Relaxed structures: HfTiSi2

Hydrostatic pressure was applied to HfTiSi2. The atoms and the lattice relaxed at each pressure.

HfTiSi2 (Cmmm), at 5 GPa, relaxed in PBEsol (VASP):
{"group": "Cmmm", "cell": {"a": 3.707, "b": 4.307, "c": 7.537}, "sites": [["Hf", "2d", 0, 0, 0.5], ["Si", "4l", 0, 0.5, 0.2372], ["Ti", "2a", 0, 0, 0]]}

HfTiSi2 (Cmmm), at 10 GPa, relaxed in PBEsol (VASP):
{"group": "Cmmm", "cell": {"a": 3.675, "b": 4.242, "c": 7.49}, "sites": [["Hf", "2d", 0, 0, 0.5], ["Si", "4l", 0, 0.5, 0.2371], ["Ti", "2a", 0, 0, 0]]}

HfTiSi2 (Cmmm), at 20 GPa, relaxed in PBEsol (VASP):
{"group": "Cmmm", "cell": {"a": 3.625, "b": 4.121, "c": 7.418}, "sites": [["Hf", "2d", 0, 0, 0.5], ["Si", "4l", 0, 0.5, 0.2369], ["Ti", "2a", 0, 0, 0]]}
